Relaxed structures: Sc2N

Films of Sc2N with (11-20) faces were cut to different thicknesses. Each has the bulk's composition, and bare surfaces. The in-plane lattice was held at the bulk's, and all atoms relaxed.

Sc2N (P63mc), relaxed in r2SCAN+D3(BJ):
{"group": "P6_3mc", "cell": {"a": 3.21, "c": 10.624}, "sites": [["N", "2b", "1/3", "2/3", 0.6106], ["Sc", "2a", 0, 0, 0.4997], ["Sc", "2b", "1/3", "2/3", 0.2289]]}

The (11-20) surface of Sc2N (P63mc), 4.8 Å film, relaxed in r2SCAN:
18
Lattice="10.6971 0 0 0 5.5875 0 0 0 16.194" pbc="T T F"
Sc 8.361 0.26 6.465
Sc 10.614 2.534 6.465
Sc 5.265 3.054 6.465
Sc 3.013 5.327 6.465
N 4.139 1.397 6.66
N 9.488 4.191 6.66
Sc 5.424 0.417 8.097
N 9.488 1.397 8.097
Sc 2.854 2.377 8.097
Sc 8.203 3.211 8.097
N 4.139 4.191 8.097
Sc 0.075 5.17 8.097
N 4.139 1.397 9.534
N 9.488 4.191 9.534
Sc 8.361 0.26 9.729
Sc 10.614 2.534 9.729
Sc 5.265 3.054 9.729
Sc 3.013 5.327 9.729

The (11-20) surface of Sc2N (P63mc), 4.8 Å film, relaxed in PBEsol:
18
Lattice="10.63 0 0 0 5.5322 0 0 0 16.194" pbc="T T F"
Sc 8.308 0.288 6.52
Sc 10.548 2.478 6.52
Sc 5.233 3.054 6.52
Sc 2.993 5.245 6.52
N 4.113 1.383 6.639
N 9.428 4.149 6.639
Sc 5.379 0.45 8.097
N 9.428 1.383 8.097
Sc 2.847 2.316 8.097
Sc 8.162 3.216 8.097
N 4.113 4.149 8.097
Sc 0.064 5.082 8.097
N 4.113 1.383 9.555
N 9.428 4.149 9.555
Sc 8.308 0.288 9.674
Sc 10.548 2.478 9.674
Sc 5.233 3.054 9.674
Sc 2.993 5.245 9.674

The (11-20) surface of Sc2N (P63mc), 4.8 Å film, relaxed in r2SCAN+D3(BJ):
18
Lattice="10.6245 0 0 0 5.5598 0 0 0 16.194" pbc="T T F"
Sc 8.297 0.263 6.457
Sc 10.549 2.517 6.457
Sc 5.237 3.043 6.457
Sc 2.985 5.297 6.457
N 4.111 1.39 6.662
N 9.423 4.17 6.662
Sc 5.393 0.412 8.097
N 9.423 1.39 8.097
Sc 2.829 2.368 8.097
Sc 8.142 3.192 8.097
N 4.111 4.17 8.097
Sc 0.08 5.148 8.097
N 4.111 1.39 9.532
N 9.423 4.17 9.532
Sc 8.297 0.263 9.737
Sc 10.549 2.517 9.737
Sc 5.237 3.043 9.737
Sc 2.985 5.297 9.737

The (11-20) surface of Sc2N (P63mc), 6.4 Å film, relaxed in r2SCAN:
24
Lattice="10.6971 0 0 0 5.5875 0 0 0 17.791" pbc="T T F"
Sc 8.352 0.255 6.464
Sc 10.623 2.542 6.464
Sc 5.275 3.046 6.464
Sc 3.003 5.332 6.464
N 4.139 1.395 6.709
N 9.488 4.193 6.709
N 9.488 1.398 7.955
N 4.139 4.189 7.955
Sc 5.391 0.44 8.138
Sc 2.887 2.35 8.137
Sc 8.236 3.237 8.137
Sc 0.042 5.148 8.138
Sc 8.236 0.444 9.654
Sc 0.042 2.354 9.653
Sc 5.391 3.234 9.653
Sc 2.887 5.144 9.654
N 4.139 1.395 9.836
N 9.488 4.192 9.836
N 9.488 1.399 11.082
N 4.139 4.189 11.082
Sc 5.275 0.252 11.327
Sc 3.003 2.538 11.327
Sc 8.352 3.049 11.327
Sc 10.623 5.336 11.327

The (11-20) surface of Sc2N (P63mc), 6.4 Å film, relaxed in PBEsol:
24
Lattice="10.63 0 0 0 5.5322 0 0 0 17.791" pbc="T T F"
Sc 8.296 0.268 6.506
Sc 10.559 2.5 6.506
Sc 5.244 3.032 6.506
Sc 2.982 5.264 6.506
N 4.113 1.382 6.689
N 9.428 4.15 6.689
N 9.428 1.385 7.977
N 4.113 4.147 7.977
Sc 5.347 0.453 8.155
Sc 2.879 2.309 8.155
Sc 8.194 3.223 8.155
Sc 0.032 5.079 8.155
Sc 8.194 0.457 9.636
Sc 0.032 2.313 9.636
Sc 5.347 3.219 9.636
Sc 2.879 5.076 9.636
N 4.113 1.381 9.814
N 9.428 4.151 9.814
N 9.428 1.384 11.102
N 4.113 4.148 11.102
Sc 5.244 0.266 11.285
Sc 2.982 2.498 11.285
Sc 8.296 3.034 11.285
Sc 10.559 5.266 11.285

The (11-20) surface of Sc2N (P63mc), 6.4 Å film, relaxed in r2SCAN+D3(BJ):
24
Lattice="10.6245 0 0 0 5.5598 0 0 0 17.791" pbc="T T F"
Sc 8.286 0.258 6.46
Sc 10.56 2.525 6.459
Sc 5.247 3.035 6.459
Sc 2.974 5.302 6.46
N 4.111 1.388 6.707
N 9.424 4.171 6.707
N 9.423 1.392 7.959
N 4.111 4.168 7.959
Sc 5.36 0.437 8.136
Sc 2.862 2.34 8.136
Sc 8.174 3.22 8.136
Sc 0.047 5.123 8.136
Sc 8.174 0.44 9.655
Sc 0.047 2.343 9.655
Sc 5.36 3.217 9.655
Sc 2.862 5.12 9.655
N 4.111 1.388 9.832
N 9.423 4.171 9.832
N 9.424 1.391 11.084
N 4.111 4.168 11.084
Sc 5.247 0.255 11.332
Sc 2.974 2.522 11.331
Sc 8.286 3.038 11.331
Sc 10.56 5.304 11.332

The (11-20) surface of Sc2N (P63mc), 8.0 Å film, relaxed in r2SCAN:
30
Lattice="10.6971 0 0 0 5.5875 0 0 0 19.388" pbc="T T F"
Sc 8.369 0.268 6.437
Sc 10.607 2.532 6.437
Sc 5.258 3.056 6.437
Sc 3.021 5.32 6.437
N 4.14 1.394 6.675
N 9.489 4.194 6.675
N 9.488 1.4 7.942
N 4.139 4.187 7.942
Sc 5.393 0.438 8.115
Sc 2.885 2.349 8.115
Sc 8.233 3.239 8.115
Sc 0.044 5.15 8.115
Sc 8.29 0.479 9.694
N 4.139 1.393 9.694
Sc 10.683 2.323 9.694
Sc 5.335 3.265 9.694
N 9.488 4.194 9.694
Sc 2.942 5.109 9.694
Sc 5.393 0.438 11.273
Sc 2.885 2.349 11.273
Sc 8.233 3.239 11.273
Sc 0.044 5.15 11.273
N 9.488 1.4 11.446
N 4.139 4.187 11.446
N 4.14 1.394 12.713
N 9.489 4.194 12.713
Sc 8.369 0.268 12.951
Sc 10.607 2.532 12.951
Sc 5.258 3.056 12.951
Sc 3.021 5.32 12.951

The (11-20) surface of Sc2N (P63mc), 8.0 Å film, relaxed in PBEsol:
30
Lattice="10.63 0 0 0 5.5322 0 0 0 19.388" pbc="T T F"
Sc 8.305 0.275 6.495
Sc 10.551 2.49 6.495
Sc 5.236 3.042 6.495
Sc 2.99 5.257 6.495
N 4.113 1.383 6.677
N 9.428 4.149 6.677
N 9.428 1.383 7.977
N 4.113 4.15 7.977
Sc 5.35 0.448 8.135
Sc 2.876 2.32 8.135
Sc 8.191 3.213 8.135
Sc 0.035 5.085 8.135
Sc 8.239 0.466 9.694
N 4.113 1.384 9.694
Sc 10.617 2.299 9.694
Sc 5.302 3.234 9.694
N 9.428 4.149 9.694
Sc 2.924 5.066 9.694
Sc 5.35 0.448 11.253
Sc 2.876 2.32 11.253
Sc 8.191 3.213 11.253
Sc 0.035 5.085 11.253
N 9.428 1.383 11.411
N 4.113 4.15 11.411
N 4.113 1.383 12.711
N 9.428 4.149 12.711
Sc 8.305 0.275 12.893
Sc 10.551 2.49 12.893
Sc 5.236 3.042 12.893
Sc 2.99 5.257 12.893

The (11-20) surface of Sc2N (P63mc), 8.0 Å film, relaxed in r2SCAN+D3(BJ):
30
Lattice="10.6245 0 0 0 5.5598 0 0 0 19.388" pbc="T T F"
Sc 8.302 0.271 6.436
Sc 10.543 2.516 6.435
Sc 5.231 3.044 6.435
Sc 2.99 5.289 6.436
N 4.112 1.386 6.678
N 9.424 4.174 6.678
N 9.423 1.394 7.948
N 4.111 4.166 7.948
Sc 5.363 0.434 8.116
Sc 2.859 2.337 8.116
Sc 8.171 3.223 8.116
Sc 0.051 5.126 8.116
Sc 8.229 0.478 9.694
N 4.111 1.385 9.694
Sc 10.616 2.312 9.694
Sc 5.304 3.248 9.694
N 9.424 4.175 9.694
Sc 2.917 5.082 9.694
Sc 5.363 0.434 11.272
Sc 2.859 2.337 11.272
Sc 8.171 3.223 11.272
Sc 0.051 5.126 11.272
N 9.423 1.394 11.44
N 4.111 4.166 11.44
N 4.112 1.386 12.71
N 9.424 4.174 12.71
Sc 8.302 0.271 12.952
Sc 10.543 2.516 12.953
Sc 5.231 3.044 12.953
Sc 2.99 5.289 12.952

The (11-20) surface of Sc2N (P63mc), 9.6 Å film, relaxed in r2SCAN:
36
Lattice="10.6971 0 0 0 5.5875 0 0 0 20.985" pbc="T T F"
Sc 8.352 0.415 6.432
Sc 10.593 2.679 6.405
Sc 5.244 2.909 6.405
Sc 3.003 5.173 6.432
N 4.18 1.22 6.68
N 9.529 4.368 6.68
N 9.501 1.579 7.934
N 4.152 4.008 7.934
Sc 5.395 0.25 8.106
Sc 2.878 2.162 8.096
Sc 8.227 3.426 8.096
Sc 0.046 5.337 8.106
Sc 8.267 0.659 9.671
N 4.147 1.206 9.694
Sc 10.681 2.525 9.675
Sc 5.333 3.063 9.675
N 9.496 4.381 9.694
Sc 2.919 4.929 9.671
Sc 5.333 0.269 11.31
N 9.496 1.587 11.291
Sc 2.919 2.135 11.314
Sc 8.267 3.453 11.314
N 4.147 4 11.291
Sc 10.681 5.319 11.31
Sc 8.227 0.632 12.889
Sc 0.046 2.543 12.879
Sc 5.395 3.044 12.879
Sc 2.878 4.955 12.889
N 4.152 1.214 13.051
N 9.501 4.373 13.051
N 9.529 1.574 14.305
N 4.18 4.014 14.305
Sc 5.244 0.115 14.58
Sc 3.003 2.379 14.553
Sc 8.352 3.208 14.553
Sc 10.593 5.473 14.58

The (11-20) surface of Sc2N (P63mc), 9.6 Å film, relaxed in PBEsol:
36
Lattice="10.63 0 0 0 5.5322 0 0 0 20.985" pbc="T T F"
Sc 8.294 0.398 6.492
Sc 10.545 2.614 6.482
Sc 5.23 2.918 6.482
Sc 2.979 5.134 6.492
N 4.14 1.24 6.684
N 9.455 4.292 6.684
N 9.432 1.531 7.971
N 4.117 4.001 7.971
Sc 5.35 0.294 8.136
Sc 2.873 2.156 8.13
Sc 8.188 3.377 8.13
Sc 0.035 5.238 8.136
Sc 8.227 0.617 9.676
N 4.118 1.226 9.704
Sc 10.614 2.47 9.678
Sc 5.299 3.062 9.678
N 9.433 4.306 9.704
Sc 2.912 4.915 9.676
Sc 5.299 0.296 11.307
N 9.433 1.54 11.281
Sc 2.912 2.149 11.309
Sc 8.227 3.384 11.309
N 4.118 3.992 11.281
Sc 10.614 5.236 11.307
Sc 0.035 2.472 12.849
Sc 5.35 3.06 12.849
Sc 8.188 0.61 12.855
Sc 2.873 4.922 12.855
N 4.117 1.235 13.014
N 9.432 4.297 13.014
N 9.455 1.526 14.301
N 4.14 4.007 14.301
Sc 5.23 0.152 14.503
Sc 2.979 2.368 14.493
Sc 8.294 3.164 14.493
Sc 10.545 5.381 14.503

The (11-20) surface of Sc2N (P63mc), 9.6 Å film, relaxed in r2SCAN+D3(BJ):
36
Lattice="10.6245 0 0 0 5.5598 0 0 0 20.985" pbc="T T F"
Sc 8.284 0.419 6.438
Sc 10.53 2.665 6.408
Sc 5.218 2.895 6.408
Sc 2.972 5.14 6.438
N 4.154 1.21 6.682
N 9.467 4.35 6.682
N 9.437 1.575 7.942
N 4.124 3.985 7.942
Sc 5.364 0.245 8.112
Sc 2.853 2.149 8.099
Sc 8.165 3.411 8.099
Sc 0.052 5.314 8.112
Sc 8.203 0.659 9.674
N 4.12 1.197 9.696
Sc 10.615 2.515 9.677
Sc 5.303 3.045 9.677
N 9.432 4.363 9.696
Sc 2.891 4.901 9.674
Sc 5.303 0.265 11.308
N 9.432 1.583 11.289
Sc 2.891 2.121 11.311
Sc 8.203 3.439 11.311
N 4.12 3.977 11.289
Sc 10.615 5.295 11.308
Sc 8.165 0.631 12.886
Sc 0.052 2.534 12.873
Sc 5.364 3.025 12.873
Sc 2.853 4.929 12.886
N 4.124 1.205 13.043
N 9.437 4.355 13.043
N 9.467 1.57 14.303
N 4.154 3.989 14.303
Sc 2.972 2.36 14.547
Sc 8.284 3.199 14.547
Sc 5.218 0.115 14.577
Sc 10.53 5.445 14.577
